Trigonal Pb2Bi2S5 from first principles

Pb2Bi2S5 was derived from Pb2Bi2S5 (P-3m1) by rearranging the Pb and Bi atoms into a pattern of space group P-3m1.

Structure relaxed by rev-vdW-DF2 in the program VASP. Also run on that structure: the hybrid HSE06 (VASP).

Computing times, on virtual CPUs of a shared Intel Xeon server
Method | k-points | One run
rev-vdW-DF2 (VASP) | 9×9×1 | 3 min on 8 CPUs
r2SCAN+rVV10 (VASP) | 9×9×1 | 8.2 min on 4 CPUs
HSE06 (VASP) | 8×8×1 | 32 min on 16 CPUs
One run is the wall time to compute the 18-atom cell from scratch, at fixed geometry with those k-points, plus any analysis of its bands, orbitals and charges, which differs between methods. HSE06 (VASP) takes its exact exchange from every second k-point along each axis.

The formation energy's elemental references include the S8 molecule. HSE06 tends to make a metal's bands too wide and its moments too large, so a GGA is often nearer to measurement. The density of states is a broadened average over interpolated bands, and can be 20% or more from the value at the Fermi level itself. In rev-vdW-DF2 another ordering, of space group P-3m1, lies 140 meV/atom lower.

{"space_group": "P-3m1 (No. 164)", "abc_angstrom": [4.188, 4.188, 30.401], "angles": [90, 90, 120], "sites": [["S", "1a", 0, 0, 0], ["S", "1b", 0, 0, 0.5], ["S", "2d", 0.3333, 0.6667, 0.2198], ["S", "2d", 0.6667, 0.3333, 0.2856], ["S", "2d", 0.3333, 0.6667, 0.3964], ["S", "2d", 0.6667, 0.3333, 0.1091], ["Pb", "2d", 0.3333, 0.6667, 0.0571], ["Bi", "2d", 0.6667, 0.3333, 0.4441], ["Pb", "2c", 0, 0, 0.1727], ["Bi", "2c", 0, 0, 0.3279]]}

Formation energy (eV/atom): rev-vdW-DF2 gives −0.416
Volume per atom (Å³): rev-vdW-DF2 gives 25.66
Density of states within 0.4 eV of E_F (states/eV per atom): rev-vdW-DF2 gives 0.45, HSE06 gives 0.36

It has no band gap in rev-vdW-DF2, and the states at the Fermi level are mainly S p and Bi p. It has none in HSE06 either.